Relaxed structures: SrC2

A uniaxial stress strained SrC2 along [110]. Positive strain is tensile. The atoms and the rest of the lattice relaxed, so that the only stress is the imposed one.

SrC2 (I4/mmm), relaxed in TPSS (VASP):
{"group": "I4/mmm", "cell": {"a": 4.117, "c": 6.8}, "sites": [["C", "4e", 0, 0, 0.4073], ["Sr", "2a", 0, 0, 0]]}

SrC2 (I4/mmm), -2% uniaxial strain along [110], relaxed in r2SCAN (VASP):
{"group": "Fmmm", "cell": {"a": 5.689, "b": 5.826, "c": 6.822}, "sites": [["C", "8i", 0, 0, 0.408], ["Sr", "4a", 0, 0, 0]]}

SrC2 (I4/mmm), -2% uniaxial strain along [110], relaxed in PBEsol (Quantum ESPRESSO):
{"group": "Fmmm", "cell": {"a": 5.611, "b": 5.747, "c": 6.75}, "sites": [["C", "8i", 0, 0, 0.4064], ["Sr", "4a", 0, 0, 0]]}

SrC2 (I4/mmm), -2% uniaxial strain along [110], relaxed in PBE (VASP):
{"group": "Fmmm", "cell": {"a": 5.718, "b": 5.859, "c": 6.82}, "sites": [["C", "8i", 0, 0, 0.4075], ["Sr", "4a", 0, 0, 0]]}

SrC2 (I4/mmm), -1% uniaxial strain along [110], relaxed in r2SCAN (VASP):
{"group": "Fmmm", "cell": {"a": 5.747, "b": 5.815, "c": 6.817}, "sites": [["C", "8i", 0, 0, 0.408], ["Sr", "4a", 0, 0, 0]]}

SrC2 (I4/mmm), -1% uniaxial strain along [110], relaxed in PBEsol (Quantum ESPRESSO):
{"group": "Fmmm", "cell": {"a": 5.668, "b": 5.736, "c": 6.745}, "sites": [["C", "8i", 0, 0, 0.4064], ["Sr", "4a", 0, 0, 0]]}

SrC2 (I4/mmm), -1% uniaxial strain along [110], relaxed in PBE (VASP):
{"group": "Fmmm", "cell": {"a": 5.776, "b": 5.847, "c": 6.815}, "sites": [["C", "8i", 0, 0, 0.4074], ["Sr", "4a", 0, 0, 0]]}

SrC2 (I4/mmm), +1% uniaxial strain along [110], relaxed in r2SCAN (VASP):
{"group": "Fmmm", "cell": {"a": 5.794, "b": 5.863, "c": 6.808}, "sites": [["C", "8i", 0, 0, 0.4078], ["Sr", "4a", 0, 0, 0]]}

SrC2 (I4/mmm), +1% uniaxial strain along [110], relaxed in PBEsol (Quantum ESPRESSO):
{"group": "Fmmm", "cell": {"a": 5.715, "b": 5.782, "c": 6.737}, "sites": [["C", "8i", 0, 0, 0.4062], ["Sr", "4a", 0, 0, 0]]}

SrC2 (I4/mmm), +1% uniaxial strain along [110], relaxed in PBE (VASP):
{"group": "Fmmm", "cell": {"a": 5.823, "b": 5.893, "c": 6.805}, "sites": [["C", "8i", 0, 0, 0.4072], ["Sr", "4a", 0, 0, 0]]}

SrC2 (I4/mmm), +2% uniaxial strain along [110], relaxed in r2SCAN (VASP):
{"group": "Fmmm", "cell": {"a": 5.785, "b": 5.921, "c": 6.803}, "sites": [["C", "8i", 0, 0, 0.4077], ["Sr", "4a", 0, 0, 0]]}

SrC2 (I4/mmm), +2% uniaxial strain along [110], relaxed in PBEsol (Quantum ESPRESSO):
{"group": "Fmmm", "cell": {"a": 5.705, "b": 5.84, "c": 6.733}, "sites": [["C", "8i", 0, 0, 0.4062], ["Sr", "4a", 0, 0, 0]]}

SrC2 (I4/mmm), +2% uniaxial strain along [110], relaxed in PBE (VASP):
{"group": "Fmmm", "cell": {"a": 5.812, "b": 5.951, "c": 6.8}, "sites": [["C", "8i", 0, 0, 0.4072], ["Sr", "4a", 0, 0, 0]]}

SrC2 (I4/mmm), +2% uniaxial strain along [110], relaxed in TPSS (VASP):
{"group": "Fmmm", "cell": {"a": 5.801, "b": 5.939, "c": 6.791}, "sites": [["C", "8i", 0, 0, 0.4072], ["Sr", "4a", 0, 0, 0]]}

SrC2 (I4/mmm), +2% uniaxial strain along [110], other dimensions held, relaxed in r2SCAN (VASP):
{"group": "Fmmm", "cell": {"a": 5.805, "b": 5.921, "c": 6.812}, "sites": [["C", "8i", 0, 0, 0.4078], ["Sr", "4a", 0, 0, 0]]}

SrC2 (I4/mmm), +2% uniaxial strain along [110], other dimensions held, relaxed in PBEsol (Quantum ESPRESSO):
{"group": "Fmmm", "cell": {"a": 5.725, "b": 5.84, "c": 6.741}, "sites": [["C", "8i", 0, 0, 0.4063], ["Sr", "4a", 0, 0, 0]]}

SrC2 (I4/mmm), +2% uniaxial strain along [110], other dimensions held, relaxed in PBE (VASP):
{"group": "Fmmm", "cell": {"a": 5.835, "b": 5.951, "c": 6.81}, "sites": [["C", "8i", 0, 0, 0.4073], ["Sr", "4a", 0, 0, 0]]}
